Relaxed structures: CaHBO3

Biaxial strain was applied to CaHBO3 in the (001) plane. Positive strain is tensile. The atoms and the rest of the lattice relaxed, so that the only stress is the imposed one.

CaHBO3 (P21/c), relaxed in PBE (VASP):
{"group": "P2_1/c", "cell": {"a": 3.595, "b": 9.598, "c": 8.197, "beta": 111.66}, "sites": [["B", "4e", 0.286, 0.237, 0.5726], ["Ca", "4e", 0.0775, 0.007, 0.7889], ["H", "4e", 0.2056, 0.7397, 0.1521], ["O", "4e", 0.0082, 0.6691, 0.0719], ["O", "4e", 0.3096, 0.12, 0.0729], ["O", "4e", 0.4844, 0.653, 0.7923]]}

CaHBO3 (P21/c), -2% biaxial strain in the (001) plane, relaxed in PBE (VASP):
{"group": "P2_1/c", "cell": {"a": 3.524, "b": 9.406, "c": 8.409, "beta": 111.9}, "sites": [["B", "4e", 0.2761, 0.2349, 0.5683], ["Ca", "4e", 0.0733, 0.0054, 0.7917], ["H", "4e", 0.2155, 0.7393, 0.1551], ["O", "4e", 0.0185, 0.667, 0.0758], ["O", "4e", 0.306, 0.1197, 0.0682], ["O", "4e", 0.4984, 0.6509, 0.7964]]}

CaHBO3 (P21/c), -1% biaxial strain in the (001) plane, relaxed in PBE (VASP):
{"group": "P2_1/c", "cell": {"a": 3.559, "b": 9.502, "c": 8.302, "beta": 111.76}, "sites": [["B", "4e", 0.2813, 0.236, 0.5704], ["Ca", "4e", 0.0756, 0.0062, 0.7903], ["H", "4e", 0.2102, 0.7395, 0.1537], ["O", "4e", 0.0129, 0.6681, 0.074], ["O", "4e", 0.3078, 0.1198, 0.0707], ["O", "4e", 0.4911, 0.6519, 0.7944]]}

CaHBO3 (P21/c), +1% biaxial strain in the (001) plane, relaxed in PBE (VASP):
{"group": "P2_1/c", "cell": {"a": 3.631, "b": 9.694, "c": 8.095, "beta": 111.6}, "sites": [["B", "4e", 0.2905, 0.2379, 0.5748], ["Ca", "4e", 0.0793, 0.0079, 0.7875], ["H", "4e", 0.2011, 0.7398, 0.1504], ["O", "4e", 0.0035, 0.67, 0.0698], ["O", "4e", 0.3114, 0.1202, 0.0752], ["O", "4e", 0.4779, 0.6542, 0.7901]]}

CaHBO3 (P21/c), +2% biaxial strain in the (001) plane, relaxed in PBE (VASP):
{"group": "P2_1/c", "cell": {"a": 3.667, "b": 9.79, "c": 7.999, "beta": 111.61}, "sites": [["B", "4e", 0.2943, 0.2387, 0.5772], ["Ca", "4e", 0.0807, 0.0086, 0.7862], ["H", "4e", 0.1977, 0.7396, 0.1485], ["O", "4e", 0.0003, 0.6706, 0.0673], ["O", "4e", 0.313, 0.1206, 0.0773], ["O", "4e", 0.4723, 0.6552, 0.7876]]}

CaHBO3 (P21/c), +2% biaxial strain in the (001) plane, other dimensions held, relaxed in PBE (VASP):
{"group": "P2_1/c", "cell": {"a": 3.667, "b": 9.79, "c": 8.219, "beta": 112.06}, "sites": [["B", "4e", 0.2916, 0.2378, 0.5737], ["Ca", "4e", 0.0795, 0.0082, 0.7887], ["H", "4e", 0.1949, 0.7397, 0.1517], ["O", "4e", 0.0028, 0.1712, 0.4275], ["O", "4e", 0.3119, 0.1212, 0.075], ["O", "4e", 0.4816, 0.6537, 0.7925]]}
